Crystal record: MnFePdNi5 (P4/mmm)

MnFePdNi5 was derived from MnFePtNi5 (P4/mmm; itself made from Ni3Fe by substitution) by replacing Pt by Pd. The last PBEsol run on this cell left a force of 0.27 eV/Å and a stress of 4.0 GPa, so it isn't at rest in the electronic state that this run found. That state may be a false one, with values that are far off.

Quantum ESPRESSO relaxed the cell in PBEsol, with GBRV 1.5 ultrasoft PBEsol pseudopotentials, cutoffs of 45 Ry for the orbitals and 360 Ry for the density, and Gaussian smearing of 0.1 eV. That geometry also served for r2SCAN (VASP). A copy was also relaxed with the machine-learned potential MACE-MPA-0.

Computing times, on virtual CPUs of a shared server
Method | k-points | One run
PBEsol (Quantum ESPRESSO) | 10×10×5 | 7.4 min on 8 CPUs
r2SCAN (VASP) | 10×10×5 | not given
MACE-MPA-0 | n/a | under 1 s on 1 CPU
One run is the wall time to compute the 8-atom cell from scratch, at fixed geometry with those k-points, plus any analysis of its bands, orbitals and charges, which differs between methods.

The density of states is a broadened average over interpolated bands, and can be 20% or more from the value at the Fermi level itself. The formation energy's elemental references include antiferromagnetic fcc Mn. Bulk MnFePdNi5 was computed with parallel spins. At its relaxed geometry under PBEsol, one antiparallel start ends about 185 meV per magnetic atom higher, and no other order was tried.

The crystal is tetragonal (P4/mmm). Its primitive cell in POSCAR format:
MnFePdNi5
1.0
3.5798 0 0
0 3.5798 0
0 0 7.0807
Mn Fe Ni Pd
1 1 5 1
Direct
0 0 0
0 0 0.5
0.5 0 0.2645
0 0.5 0.2645
0.5 0.5 0.5
0.5 0 0.7355
0 0.5 0.7355
0.5 0.5 0

Property | PBEsol | MACE-MPA-0 | r2SCAN
Formation energy (eV/atom) | 0.066 | −0.107 | n/a
Spin moment per atom (μB) | 0.59 | n/a | 1.32
Volume per atom (Å³) | 11.34 | 11.99 | n/a
Bulk modulus (GPa) | n/a | 181 | n/a
Density of states at E_F (states/eV per atom) | 2.04 | n/a | 0.47

It has no band gap in PBEsol, and the states at the Fermi level are mainly Ni d and Fe d. In VASP, PBEsol converged to another spin state. With 14×14×7 k-points in place of 10×10×5, PBEsol converged to another spin state.

At 0 K, MACE-MPA-0 finds no imaginary vibration in a supercell of 32 atoms. In PBEsol it is unstable against its elements.